Relaxed structures: Zr2Ti3NbN6

One point defect at a time was put into Zr2Ti3NbN6: Zr-on-Ti antisite (site 2 of 3); Ti vacancy (site 3 of 3); Zr-on-Ti antisite (site 3 of 3). The perfect cell has 24 atoms. Its lattice was held, and the atoms relaxed.

A neutral Zr-on-Ti antisite (site 2 of 3) in Zr2Ti3NbN6 (Pm), 24-atom cell, relaxed in r2SCAN:
24
Lattice="0 -6.1907 0 -5.3805 -3.0953 0.0077 0.0109 -3.0953 -7.623" pbc="T T T"
Ti -0.005 -3.095 -7.582
N -4.52 -10.833 -6.422
N -1.777 -9.286 -6.417
N -4.52 -7.74 -6.422
N -1.716 -6.191 -6.324
Nb -0.865 -7.85 -5.079
Nb -0.865 -4.532 -5.079
Zr -3.606 -9.286 -5.05
Zr -3.616 -6.191 -5.044
N -5.358 -9.286 -3.78
N -2.697 -7.774 -3.741
N -5.343 -6.191 -3.659
N -2.697 -4.608 -3.741
Ti -1.731 -3.095 -2.608
Ti -4.514 -7.73 -2.482
Zr -1.749 -6.191 -2.544
Ti -4.514 -4.651 -2.482
N -3.662 -6.191 -1.299
N -0.833 -4.604 -1.27
N -3.637 -3.095 -1.339
N -0.833 -1.587 -1.27
Ti -0.012 -3.095 -0.051
Zr -2.688 -4.626 -0.037
Zr -2.688 -1.565 -0.037

A neutral Zr-on-Ti antisite (site 2 of 3) in Zr2Ti3NbN6 (Pm), 24-atom cell, relaxed in PBEsol:
24
Lattice="0 -6.1503 0 -5.3395 -3.0751 0.0056 0.0079 -3.0751 -7.5665" pbc="T T T"
Ti 0.001 -3.075 -7.55
N -4.499 -10.764 -6.373
N -1.738 -9.225 -6.351
N -4.499 -7.687 -6.373
N -1.701 -6.15 -6.283
Zr -3.571 -9.225 -5.025
Nb -0.866 -7.758 -5.034
Zr -3.583 -6.15 -5.014
Nb -0.866 -4.543 -5.034
N -5.313 -9.225 -3.745
N -2.677 -7.727 -3.711
N -5.325 -6.15 -3.658
N -2.677 -4.574 -3.711
Ti -1.732 -3.075 -2.565
Ti -4.475 -7.681 -2.482
Zr -1.745 -6.15 -2.519
Ti -4.475 -4.62 -2.482
N -3.644 -6.15 -1.293
N -0.821 -4.571 -1.262
N -3.612 -3.075 -1.334
N -0.821 -1.579 -1.262
Zr -2.669 -4.598 -0.033
Ti -0.011 -3.075 -0.038
Zr -2.669 -1.553 -0.033

A neutral Ti vacancy (site 3 of 3) in Zr2Ti3NbN6 (Pm), 24-atom cell, relaxed in r2SCAN:
23
Lattice="0 -6.1907 0 -5.3805 -3.0953 0.0077 0.0109 -3.0953 -7.623" pbc="T T T"
Zr -2.703 -10.834 -7.594
N -4.544 -10.834 -6.385
N -1.754 -9.235 -6.376
N -4.489 -7.738 -6.417
N -1.754 -6.242 -6.376
Nb -0.867 -4.643 -5.187
Zr -3.612 -9.306 -4.952
Nb -0.852 -7.738 -5.013
Zr -3.612 -6.171 -4.952
N -0.04 -6.128 -3.764
N -2.548 -4.643 -3.769
N -0.04 -3.158 -3.764
N -2.663 -7.738 -3.687
Ti -1.679 -6.217 -2.599
Ti -1.679 -3.07 -2.599
Ti -4.51 -7.738 -2.445
N -3.619 -6.281 -1.277
N -0.85 -4.643 -1.315
N -3.619 -3.005 -1.277
N -0.925 -1.548 -1.241
Zr -2.752 -4.643 -0.132
Ti -0.024 -3.032 -0.079
Ti -0.024 -0.063 -0.079

A neutral Ti vacancy (site 3 of 3) in Zr2Ti3NbN6 (Pm), 24-atom cell, relaxed in PBEsol:
23
Lattice="0 -6.1503 0 -5.3395 -3.0751 0.0056 0.0079 -3.0751 -7.5665" pbc="T T T"
Zr -2.679 -10.763 -7.541
N -4.469 -7.688 -6.373
N -4.518 -10.763 -6.341
N -1.732 -9.179 -6.324
N -1.732 -6.197 -6.324
Nb -0.867 -4.613 -5.122
Nb -0.852 -7.688 -4.98
Zr -3.58 -9.243 -4.931
Zr -3.58 -6.133 -4.931
N -2.64 -7.688 -3.659
N -0.043 -6.1 -3.731
N -2.543 -4.613 -3.727
N -0.043 -3.126 -3.731
Ti -1.69 -6.17 -2.559
Ti -1.69 -3.055 -2.559
Ti -4.476 -7.688 -2.454
N -3.59 -6.229 -1.285
N -0.841 -4.613 -1.305
N -3.59 -2.996 -1.285
N -0.906 -1.538 -1.244
Zr -2.723 -4.613 -0.119
Ti -0.015 -3.023 -0.085
Ti -0.015 -0.052 -0.085

A neutral Zr-on-Ti antisite (site 3 of 3) in Zr2Ti3NbN6 (Pm), 24-atom cell, relaxed in r2SCAN:
24
Lattice="0 -6.1907 0 -5.3805 -3.0953 0.0077 0.0109 -3.0953 -7.623" pbc="T T T"
Ti -0.011 -9.265 -7.602
Ti -0.011 -6.212 -7.602
N -4.516 -10.834 -6.416
N -1.74 -9.288 -6.366
N -4.518 -7.738 -6.428
N -1.74 -6.189 -6.366
Zr -3.591 -9.275 -5.054
Nb -0.879 -7.738 -5.079
Zr -3.591 -6.201 -5.054
Nb -0.877 -4.643 -5.063
N -0.02 -6.137 -3.751
N -0.02 -3.149 -3.751
N -2.677 -7.738 -3.7
N -2.633 -4.643 -3.737
Ti -1.751 -6.19 -2.588
Ti -1.751 -3.096 -2.588
Ti -4.531 -7.738 -2.47
Zr -4.516 -4.643 -2.517
N -3.611 -6.225 -1.303
N -0.851 -4.643 -1.302
N -3.611 -3.061 -1.303
N -0.896 -1.548 -1.272
Zr -2.679 -7.738 -0.044
Zr -2.656 -4.643 -0.041

A neutral Zr-on-Ti antisite (site 3 of 3) in Zr2Ti3NbN6 (Pm), 24-atom cell, relaxed in PBEsol:
24
Lattice="0 -6.1503 0 -5.3395 -3.0751 0.0056 0.0079 -3.0751 -7.5665" pbc="T T T"
Ti -0.009 -9.209 -7.563
Ti -0.009 -6.167 -7.563
N -4.5 -10.763 -6.363
N -4.495 -7.688 -6.38
N -1.717 -9.223 -6.316
N -1.717 -6.153 -6.316
Zr -3.561 -9.215 -5.021
Nb -0.881 -7.688 -5.031
Zr -3.561 -6.161 -5.021
Nb -0.874 -4.613 -5.031
N -2.655 -7.688 -3.671
N -0.03 -6.097 -3.728
N -2.605 -4.613 -3.711
N -0.03 -3.128 -3.728
Ti -1.745 -6.151 -2.55
Ti -1.745 -3.074 -2.55
Ti -4.484 -7.688 -2.469
Zr -4.475 -4.613 -2.507
N -3.584 -6.188 -1.297
N -0.842 -4.613 -1.296
N -3.584 -3.037 -1.297
N -0.89 -1.538 -1.263
Zr -2.663 -7.688 -0.031
Zr -2.643 -4.613 -0.037
